TiMo2NbTe4Se4 (Pm)

This crystal was modelled from TiMo2NbSe8 (Pmm2; itself made from MoSe2 by substitution) by replacing 50% of the Se by Te in an ordered pattern.

Method
We optimised the atoms and lattice with plane-wave r2SCAN+rVV10 in VASP, keeping the symmetry. We then ran the hybrid HSE06 (VASP) on the result. For comparison we relaxed it with rev-vdW-DF2 (VASP).

Computing times, on virtual CPUs of a shared Intel Xeon server
Method | k-points | One run
r2SCAN+rVV10 (VASP) | 9×3×6 | 3.3 min on 16 CPUs
rev-vdW-DF2 (VASP) | 9×3×6 | 2.7 min on 12 CPUs
mBEEF (VASP) | 9×3×6 | 3.9 min on 8 CPUs
HSE06 (VASP) | 10×4×6 | 74 min on 16 CPUs
One run is the wall time to compute the 12-atom cell from scratch, at fixed geometry with those k-points, plus any analysis of its bands, orbitals and charges, which differs between methods. HSE06 (VASP) takes its exact exchange from every second k-point along each axis.

HSE06 tends to make a metal's bands too wide and its moments too large, so a GGA is often nearer to measurement. The density of states is a broadened average over interpolated bands, and can be 20% or more from the value at the Fermi level itself.

Properties
Property | r2SCAN+rVV10 | HSE06 | rev-vdW-DF2
Formation energy (eV/atom) | −0.647 | n/a | −0.572
Volume per atom (Å³) | 23.97 | n/a | 23.47
Density of states within 0.4 eV of E_F (states/eV per atom) | 0.59 | 0.39 | 0.64

It has no band gap in r2SCAN+rVV10. It has none in HSE06 either.

Stability
Its r2SCAN+rVV10 energy of mixing from TiMo2NbSe8 and TiMo2NbTe8 in the Pmm2 structure is +4 meV/atom.

Structure
data_TiMo2NbTe4Se4
_symmetry_space_group_name_H-M 'Pm'
_symmetry_Int_Tables_number 6
_cell_length_a 6.079
_cell_length_b 3.475
_cell_length_c 13.616
_cell_angle_alpha 90
_cell_angle_beta 90.07
_cell_angle_gamma 90
loop_
_atom_site_label
_atom_site_fract_x
_atom_site_fract_y
_atom_site_fract_z
Ti1 0.1312 0.5 0.4986
Se1 0.2777 0 0.384
Se2 0.214 0.5 0.8825
Te1 0.289 0 0.6428
Te2 0.2111 0.5 0.1416
Te3 0.7762 0.5 0.3638
Te4 0.7206 0 0.8627
Se3 0.7853 0.5 0.6109
Se4 0.7199 0 0.1138
Nb1 0.3778 0 0
Mo1 0.6085 0 0.4999
Mo2 0.8887 0.5 0.9994